Relaxed structures: Co

Films of Co with (0001) faces were cut to different thicknesses. Each has the bulk's composition, and bare surfaces. The in-plane lattice was held at the bulk's, and all atoms relaxed.

Co (P6/mmm), spin-polarized, relaxed in LDA (our DFT code):
{"group": "P6/mmm", "cell": {"a": 3.856, "c": 2.374}, "sites": [["Co", "1a", 0, 0, 0], ["Co", "2d", "1/3", "2/3", 0.5]]}

Co (P6/mmm), spin-polarized, relaxed in optPBE-vdW (VASP):
{"group": "P6/mmm", "cell": {"a": 3.964, "c": 2.439}, "sites": [["Co", "1a", 0, 0, 0], ["Co", "2d", "1/3", "2/3", 0.5]]}

Co (P6/mmm), spin-polarized, relaxed in r2SCAN (our DFT code):
{"group": "P6/mmm", "cell": {"a": 3.94, "c": 2.412}, "sites": [["Co", "1a", 0, 0, 0], ["Co", "2d", "1/3", "2/3", 0.5]]}

The (0001) surface of Co (P6/mmm), 4.0 Å film, spin-polarized, relaxed in PBEsol (VASP):
5
Lattice="3.8968 0 0 -1.9484 3.3747 0 0 0 15.401" pbc="T T F"
Co 1.948 1.125 6.558
Co 0 2.25 6.558
Co 0 0 7.7
Co 1.948 1.125 8.843
Co 0 2.25 8.843

The (0001) surface of Co (P6/mmm), 4.0 Å film, spin-polarized, relaxed in LDA (our DFT code):
5
Lattice="3.8562 0 0 -1.9281 3.3396 0 0 0 15.401" pbc="T T F"
Co 1.928 1.113 6.57
Co 0 2.226 6.57
Co 0 0 7.7
Co 1.928 1.113 8.831
Co 0 2.226 8.831

The (0001) surface of Co (P6/mmm), 4.0 Å film, spin-polarized, relaxed in optPBE-vdW (VASP):
5
Lattice="3.964 0 0 -1.982 3.4329 0 0 0 15.401" pbc="T T F"
Co 1.982 1.144 6.534
Co 0 2.289 6.534
Co 0 0 7.7
Co 1.982 1.144 8.867
Co 0 2.289 8.867

The (0001) surface of Co (P6/mmm), 4.0 Å film, spin-polarized, relaxed in r2SCAN (our DFT code):
5
Lattice="3.9402 0 0 -1.9701 3.4123 0 0 0 15.401" pbc="T T F"
Co 1.97 1.137 6.549
Co 0 2.275 6.549
Co 0 0 7.7
Co 1.97 1.137 8.852
Co 0 2.275 8.852

The (0001) surface of Co (P6/mmm), 6.4 Å film, spin-polarized, relaxed in PBEsol (VASP):
8
Lattice="3.8968 0 0 -1.9484 3.3747 0 0 0 17.8019" pbc="T T F"
Co 1.948 1.125 6.581
Co 0 2.25 6.581
Co 0 0 7.655
Co 1.948 1.125 8.901
Co 0 2.25 8.901
Co 0 0 10.147
Co 1.948 1.125 11.221
Co 0 2.25 11.221

The (0001) surface of Co (P6/mmm), 6.4 Å film, spin-polarized, relaxed in LDA (our DFT code):
8
Lattice="3.8562 0 0 -1.9281 3.3396 0 0 0 17.8019" pbc="T T F"
Co 1.928 1.113 6.604
Co 0 2.226 6.604
Co 0 0 7.675
Co 1.928 1.113 8.901
Co 0 2.226 8.901
Co 0 0 10.127
Co 1.928 1.113 11.198
Co 0 2.226 11.198

The (0001) surface of Co (P6/mmm), 6.4 Å film, spin-polarized, relaxed in optPBE-vdW (VASP):
8
Lattice="3.964 0 0 -1.982 3.4329 0 0 0 17.8019" pbc="T T F"
Co 1.982 1.144 6.54
Co 0 2.289 6.54
Co 0 0 7.628
Co 1.982 1.144 8.901
Co 0 2.289 8.901
Co 0 0 10.174
Co 1.982 1.144 11.261
Co 0 2.289 11.261

The (0001) surface of Co (P6/mmm), 6.4 Å film, spin-polarized, relaxed in r2SCAN (our DFT code):
8
Lattice="3.9402 0 0 -1.9701 3.4123 0 0 0 17.8019" pbc="T T F"
Co 1.97 1.137 6.595
Co 0 2.275 6.595
Co 0 0 7.578
Co 1.97 1.137 8.901
Co 0 2.275 8.901
Co 0 0 10.224
Co 1.97 1.137 11.206
Co 0 2.275 11.206

The (0001) surface of Co (P6/mmm), 8.8 Å film, spin-polarized, relaxed in PBEsol (VASP):
11
Lattice="3.8968 0 0 -1.9484 3.3747 0 0 0 20.2029" pbc="T T F"
Co 1.948 1.125 6.582
Co 0 2.25 6.582
Co 0 0 7.653
Co 1.948 1.125 8.9
Co 0 2.25 8.9
Co 0 0 10.101
Co 1.948 1.125 11.303
Co 0 2.25 11.303
Co 0 0 12.55
Co 1.948 1.125 13.621
Co 0 2.25 13.621

The (0001) surface of Co (P6/mmm), 8.8 Å film, spin-polarized, relaxed in LDA (our DFT code):
11
Lattice="3.8562 0 0 -1.9281 3.3396 0 0 0 20.2029" pbc="T T F"
Co 1.928 1.113 6.618
Co 0 2.226 6.618
Co 0 0 7.686
Co 1.928 1.113 8.913
Co 0 2.226 8.913
Co 0 0 10.101
Co 1.928 1.113 11.29
Co 0 2.226 11.29
Co 0 0 12.517
Co 1.928 1.113 13.585
Co 0 2.226 13.585

The (0001) surface of Co (P6/mmm), 8.8 Å film, spin-polarized, relaxed in optPBE-vdW (VASP):
11
Lattice="3.964 0 0 -1.982 3.4329 0 0 0 20.2029" pbc="T T F"
Co 1.982 1.144 6.519
Co 0 2.289 6.519
Co 0 0 7.606
Co 1.982 1.144 8.879
Co 0 2.289 8.879
Co 0 0 10.101
Co 1.982 1.144 11.324
Co 0 2.289 11.324
Co 0 0 12.597
Co 1.982 1.144 13.684
Co 0 2.289 13.684

The (0001) surface of Co (P6/mmm), 8.8 Å film, spin-polarized, relaxed in r2SCAN (our DFT code):
11
Lattice="3.9402 0 0 -1.9701 3.4123 0 0 0 20.2029" pbc="T T F"
Co 1.97 1.137 6.598
Co 0 2.275 6.598
Co 0 0 7.556
Co 1.97 1.137 8.905
Co 0 2.275 8.905
Co 0 0 10.101
Co 1.97 1.137 11.298
Co 0 2.275 11.298
Co 0 0 12.647
Co 1.97 1.137 13.605
Co 0 2.275 13.605

The (0001) surface of Co (P6/mmm), 11.2 Å film, spin-polarized, relaxed in PBEsol (VASP):
14
Lattice="3.8968 0 0 -1.9484 3.3747 0 0 0 22.6038" pbc="T T F"
Co 1.948 1.125 6.58
Co 0 2.25 6.58
Co 0 0 7.656
Co 1.948 1.125 8.899
Co 0 2.25 8.899
Co 0 0 10.094
Co 1.948 1.125 11.302
Co 0 2.25 11.302
Co 0 0 12.509
Co 1.948 1.125 13.705
Co 0 2.25 13.705
Co 0 0 14.948
Co 1.948 1.125 16.024
Co 0 2.25 16.024

The (0001) surface of Co (P6/mmm), 11.2 Å film, spin-polarized, relaxed in LDA (our DFT code):
14
Lattice="3.8562 0 0 -1.9281 3.3396 0 0 0 22.6038" pbc="T T F"
Co 1.928 1.113 6.631
Co 0 2.226 6.631
Co 0 0 7.702
Co 1.928 1.113 8.926
Co 0 2.226 8.926
Co 0 0 10.109
Co 1.928 1.113 11.302
Co 0 2.226 11.302
Co 0 0 12.495
Co 1.928 1.113 13.678
Co 0 2.226 13.678
Co 0 0 14.902
Co 1.928 1.113 15.973
Co 0 2.226 15.973

The (0001) surface of Co (P6/mmm), 11.2 Å film, spin-polarized, relaxed in optPBE-vdW (VASP):
14
Lattice="3.964 0 0 -1.982 3.4329 0 0 0 22.6038" pbc="T T F"
Co 1.982 1.144 6.497
Co 0 2.289 6.497
Co 0 0 7.588
Co 1.982 1.144 8.857
Co 0 2.289 8.857
Co 0 0 10.073
Co 1.982 1.144 11.302
Co 0 2.289 11.302
Co 0 0 12.531
Co 1.982 1.144 13.747
Co 0 2.289 13.747
Co 0 0 15.016
Co 1.982 1.144 16.107
Co 0 2.289 16.107

The (0001) surface of Co (P6/mmm), 11.2 Å film, spin-polarized, relaxed in r2SCAN (our DFT code):
14
Lattice="3.9402 0 0 -1.9701 3.4123 0 0 0 22.6038" pbc="T T F"
Co 1.97 1.137 6.605
Co 0 2.275 6.605
Co 0 0 7.537
Co 1.97 1.137 8.91
Co 0 2.275 8.91
Co 0 0 10.072
Co 1.97 1.137 11.302
Co 0 2.275 11.302
Co 0 0 12.532
Co 1.97 1.137 13.693
Co 0 2.275 13.693
Co 0 0 15.067
Co 1.97 1.137 15.999
Co 0 2.275 15.999
